Relaxed structures: Ti2AlO5

Films of Ti2AlO5 with (001) faces were cut to different thicknesses. Each has the bulk's composition, and bare surfaces. Indices refer to the conventional cell of the ordered crystal (Cmcm). The in-plane lattice was held at the bulk's, and all atoms relaxed.

Ti2AlO5 (Cmcm), relaxed in r2SCAN+D3(BJ):
{"group": "Cmcm", "cell": {"a": 3.761, "b": 9.441, "c": 9.627}, "sites": [["Al", "4c", 0, 0.1867, 0.75], ["O", "4c", 0, 0.2632, 0.25], ["O", "8f", 0, 0.0485, 0.6167], ["O", "8f", 0, 0.3114, 0.5894], ["Ti", "8f", 0, 0.1425, 0.0634]]}

The (001) surface of Ti2AlO5 (Cmcm), 4.8 Å film, relaxed in r2SCAN:
8
Lattice="5.0995 0.0055 0 -1.3955 3.4995 0 0 0 16.6271" pbc="T T F"
O 2.808 1.12 6.829
Ti 2.521 3.033 6.855
O 0.407 0.162 6.976
Al 1.555 0.62 8.314
O 1.245 2.524 8.314
O 0.407 0.162 9.652
O 2.808 1.12 9.798
Ti 2.521 3.033 9.772

The (001) surface of Ti2AlO5 (Cmcm), 4.8 Å film, relaxed in PBEsol:
8
Lattice="5.0788 0.0005 0 -1.3933 3.494 0 0 0 16.6271" pbc="T T F"
O 2.799 1.116 6.819
Ti 2.504 3.023 6.858
O 0.407 0.162 6.969
Al 1.549 0.618 8.314
O 1.235 2.517 8.314
O 0.407 0.162 9.658
O 2.799 1.116 9.808
Ti 2.504 3.023 9.769

The (001) surface of Ti2AlO5 (Cmcm), 4.8 Å film, relaxed in r2SCAN+D3(BJ):
8
Lattice="5.0822 0.0027 0 -1.3927 3.4925 0 0 0 16.6271" pbc="T T F"
O 2.798 1.116 6.828
Ti 2.509 3.025 6.853
O 0.409 0.163 6.973
Al 1.549 0.618 8.314
O 1.237 2.517 8.314
O 0.409 0.163 9.654
O 2.798 1.116 9.8
Ti 2.509 3.025 9.775

The (001) surface of Ti2AlO5 (Cmcm), 9.7 Å film, relaxed in r2SCAN:
16
Lattice="5.0995 0.0055 0 -1.3955 3.4995 0 0 0 21.4569" pbc="T T F"
O 0.555 0.221 6.948
O 2.962 1.181 6.912
Ti 2.665 3.091 6.962
Al 1.699 0.678 8.263
O 1.389 2.582 8.395
O 0.489 0.195 9.554
O 2.794 1.114 9.931
Ti 2.526 3.035 10.118
Ti 1.178 0.47 11.339
O 0.91 2.391 11.526
O 3.215 3.31 11.903
O 2.315 0.923 13.062
Al 2.005 2.828 13.194
Ti 1.039 0.414 14.494
O 0.742 2.324 14.545
O 3.149 3.284 14.509

The (001) surface of Ti2AlO5 (Cmcm), 9.7 Å film, relaxed in PBEsol:
16
Lattice="5.0788 0.0005 0 -1.3933 3.494 0 0 0 21.4569" pbc="T T F"
O 2.911 1.161 6.862
Ti 2.609 3.065 6.939
O 0.514 0.205 6.952
Al 1.674 0.668 8.259
O 1.369 2.571 8.39
O 0.469 0.187 9.56
O 2.775 1.106 9.908
Ti 2.492 3.019 10.14
Ti 1.193 0.476 11.317
O 0.911 2.388 11.549
O 3.217 3.307 11.897
O 2.317 0.924 13.067
Al 2.011 2.827 13.198
Ti 1.077 0.429 14.518
O 3.172 3.29 14.505
O 0.774 2.333 14.595

The (001) surface of Ti2AlO5 (Cmcm), 9.7 Å film, relaxed in r2SCAN+D3(BJ):
16
Lattice="5.0822 0.0027 0 -1.3927 3.4925 0 0 0 21.4569" pbc="T T F"
O 0.564 0.225 6.946
O 2.961 1.181 6.922
Ti 2.661 3.085 6.971
Al 1.697 0.677 8.269
O 1.382 2.575 8.402
O 0.486 0.194 9.552
O 2.786 1.111 9.933
Ti 2.514 3.026 10.121
Ti 1.176 0.469 11.336
O 0.904 2.384 11.524
O 3.204 3.302 11.904
O 2.308 0.92 13.055
Al 1.993 2.818 13.188
Ti 1.029 0.41 14.486
O 0.729 2.315 14.535
O 3.125 3.27 14.511

The (001) surface of Ti2AlO5 (Cmcm), 14.5 Å film, relaxed in r2SCAN:
24
Lattice="5.0995 0.0055 0 -1.3955 3.4995 0 0 0 26.2867" pbc="T T F"
O 2.875 1.147 6.922
Ti 2.573 3.054 6.925
O 0.466 0.186 6.953
Al 1.614 0.643 8.256
O 1.311 2.551 8.397
O 0.433 0.173 9.593
O 2.732 1.09 9.92
Ti 2.453 3.006 10.101
Ti 1.192 0.475 11.346
O 0.925 2.397 11.577
O 3.242 3.321 11.87
O 2.266 0.903 13.143
Al 2.008 2.829 13.143
O 3.242 3.321 14.417
O 0.925 2.397 14.71
Ti 1.192 0.475 14.941
Ti 2.453 3.006 16.185
O 2.732 1.09 16.367
O 0.433 0.173 16.694
O 1.311 2.551 17.889
Al 1.614 0.643 18.031
O 0.466 0.186 19.334
O 2.875 1.147 19.365
Ti 2.573 3.054 19.361

The (001) surface of Ti2AlO5 (Cmcm), 14.5 Å film, relaxed in PBEsol:
24
Lattice="5.0788 0.0005 0 -1.3933 3.494 0 0 0 26.2867" pbc="T T F"
O 2.827 1.127 6.837
Ti 2.527 3.032 6.899
O 0.432 0.172 6.962
Al 1.606 0.64 8.25
O 1.315 2.549 8.381
O 0.432 0.172 9.592
O 2.735 1.091 9.884
Ti 2.438 2.997 10.129
Ti 1.217 0.485 11.323
O 0.93 2.396 11.578
O 3.245 3.319 11.866
O 2.269 0.905 13.143
Al 2.01 2.826 13.143
O 3.245 3.319 14.421
O 0.93 2.396 14.708
Ti 1.217 0.485 14.964
Ti 2.438 2.997 16.158
O 2.735 1.091 16.403
O 0.432 0.172 16.695
O 1.315 2.549 17.905
Al 1.606 0.64 18.037
O 0.432 0.172 19.325
O 2.827 1.127 19.449
Ti 2.527 3.032 19.387

The (001) surface of Ti2AlO5 (Cmcm), 14.5 Å film, relaxed in r2SCAN+D3(BJ):
24
Lattice="5.0822 0.0027 0 -1.3927 3.4925 0 0 0 26.2867" pbc="T T F"
O 2.871 1.145 6.937
Ti 2.565 3.047 6.936
O 0.471 0.188 6.957
Al 1.609 0.642 8.268
O 1.303 2.544 8.409
O 0.427 0.17 9.598
O 2.723 1.086 9.926
Ti 2.438 2.996 10.113
Ti 1.19 0.474 11.349
O 0.915 2.389 11.584
O 3.227 3.311 11.875
O 2.26 0.901 13.143
Al 1.997 2.82 13.143
O 3.227 3.311 14.412
O 0.915 2.389 14.703
Ti 1.19 0.474 14.938
Ti 2.438 2.996 16.174
O 2.723 1.086 16.36
O 0.427 0.17 16.688
O 1.303 2.544 17.878
Al 1.609 0.642 18.019
O 0.471 0.188 19.33
O 2.871 1.145 19.35
Ti 2.565 3.047 19.351

The (001) surface of Ti2AlO5 (Cmcm), 19.3 Å film, relaxed in r2SCAN:
32
Lattice="5.0995 0.0055 0 -1.3955 3.4995 0 0 0 31.1165" pbc="T T F"
O 2.928 1.168 6.925
Ti 2.626 3.075 6.931
O 0.519 0.207 6.954
Al 1.666 0.665 8.256
O 1.362 2.571 8.4
O 0.486 0.194 9.593
O 2.786 1.111 9.922
Ti 2.504 3.026 10.102
Ti 1.241 0.495 11.34
O 0.975 2.417 11.579
O 3.292 3.341 11.878
Al 2.057 2.848 13.14
O 2.312 0.922 13.152
O 3.273 3.333 14.437
O 0.967 2.413 14.705
Ti 1.244 0.496 14.933
Ti 2.461 3.009 16.183
O 2.738 1.092 16.412
O 0.431 0.172 16.68
Al 1.647 0.657 17.977
O 1.392 2.583 17.965
O 0.412 0.164 19.239
O 2.729 1.088 19.537
Ti 2.463 3.01 19.776
Ti 1.2 0.479 21.014
O 0.918 2.394 21.195
O 3.218 3.311 21.524
O 2.342 0.934 22.716
Al 2.038 2.841 22.861
Ti 1.078 0.43 24.185
O 0.776 2.337 24.192
O 3.185 3.298 24.163

The (001) surface of Ti2AlO5 (Cmcm), 19.3 Å film, relaxed in PBEsol:
32
Lattice="5.0788 0.0005 0 -1.3933 3.494 0 0 0 31.1165" pbc="T T F"
O 2.852 1.137 6.836
Ti 2.552 3.042 6.901
O 0.457 0.182 6.961
Al 1.632 0.651 8.248
O 1.34 2.559 8.382
O 0.457 0.182 9.59
O 2.762 1.101 9.881
Ti 2.461 3.006 10.133
Ti 1.244 0.496 11.314
O 0.954 2.405 11.583
O 3.27 3.329 11.871
Al 2.038 2.837 13.143
O 2.293 0.914 13.151
O 3.261 3.325 14.437
O 0.953 2.405 14.708
Ti 1.243 0.496 14.943
Ti 2.442 2.999 16.174
O 2.733 1.09 16.409
O 0.425 0.169 16.68
Al 1.648 0.657 17.974
O 1.392 2.58 17.965
O 0.415 0.165 19.246
O 2.731 1.089 19.534
Ti 2.442 2.999 19.803
Ti 1.224 0.488 20.984
O 0.923 2.393 21.236
O 3.228 3.312 21.527
O 2.346 0.935 22.735
Al 2.054 2.844 22.869
Ti 1.134 0.452 24.215
O 3.228 3.312 24.156
O 0.833 2.357 24.281

The (001) surface of Ti2AlO5 (Cmcm), 19.3 Å film, relaxed in r2SCAN+D3(BJ):
32
Lattice="5.0822 0.0027 0 -1.3927 3.4925 0 0 0 31.1165" pbc="T T F"
O 2.923 1.166 6.946
Ti 2.618 3.068 6.949
O 0.524 0.209 6.967
Al 1.662 0.663 8.276
O 1.354 2.564 8.419
O 0.481 0.192 9.607
O 2.777 1.107 9.935
Ti 2.489 3.017 10.122
Ti 1.24 0.494 11.352
O 0.966 2.409 11.593
O 3.279 3.332 11.89
Al 2.047 2.84 13.148
O 2.307 0.92 13.157
O 3.26 3.324 14.438
O 0.956 2.405 14.704
Ti 1.242 0.495 14.938
Ti 2.448 3 16.179
O 2.733 1.09 16.413
O 0.43 0.171 16.678
Al 1.643 0.655 17.969
O 1.382 2.575 17.96
O 0.41 0.164 19.227
O 2.724 1.086 19.524
Ti 2.45 3.001 19.765
Ti 1.2 0.479 20.995
O 0.912 2.388 21.182
O 3.208 3.303 21.51
O 2.336 0.931 22.697
Al 2.028 2.832 22.84
O 3.166 3.286 24.15
Ti 1.071 0.427 24.167
O 0.766 2.33 24.17
